Relaxed structures: AlP

Films of AlP with (110) faces were cut to different thicknesses. Each has the bulk's composition, and bare surfaces. The in-plane lattice was held at the bulk's, and all atoms relaxed.

The (110) surface of AlP (F-43m), 5.8 Å film, relaxed in PBEsol (VASP):
6
Lattice="5.471 0 0 0 3.8686 0 0 0 16.8686" pbc="T T F"
P 1.363 0 6.313
Al 2.523 1.934 6.872
Al 0.24 0 8.434
P 4.297 1.934 8.434
Al 2.523 1.934 9.996
P 1.363 0 10.556

The (110) surface of AlP (F-43m), 7.7 Å film, relaxed in PBEsol (VASP):
8
Lattice="5.471 0 0 0 3.8686 0 0 0 18.8029" pbc="T T F"
P 1.364 0 6.299
Al 2.457 1.934 6.988
Al 0.145 0 8.314
P 4.24 1.934 8.491
P 1.504 0 10.312
Al 2.88 1.934 10.489
Al 5.193 0 11.815
P 4.1 1.934 12.504

The (110) surface of AlP (F-43m), 9.7 Å film, relaxed in PBEsol (VASP):
10
Lattice="5.471 0 0 0 3.8686 0 0 0 20.7372" pbc="T T F"
P 1.323 0 6.318
Al 2.431 1.934 6.96
Al 0.133 0 8.36
P 4.231 1.934 8.439
P 1.443 0 10.369
Al 2.839 1.934 10.369
P 4.231 1.934 12.298
Al 0.133 0 12.377
Al 2.431 1.934 13.777
P 1.323 0 14.419

The (110) surface of AlP (F-43m), 11.6 Å film, relaxed in PBEsol (VASP):
12
Lattice="5.471 0 0 0 3.8686 0 0 0 22.6715" pbc="T T F"
P 1.314 0 6.308
Al 2.415 1.934 6.97
Al 0.106 0 8.336
P 4.208 1.934 8.461
P 1.442 0 10.327
Al 2.824 1.934 10.408
Al 0.089 0 12.264
P 4.178 1.934 12.345
P 1.473 0 14.211
Al 2.841 1.934 14.336
Al 5.15 0 15.702
P 4.05 1.934 16.363
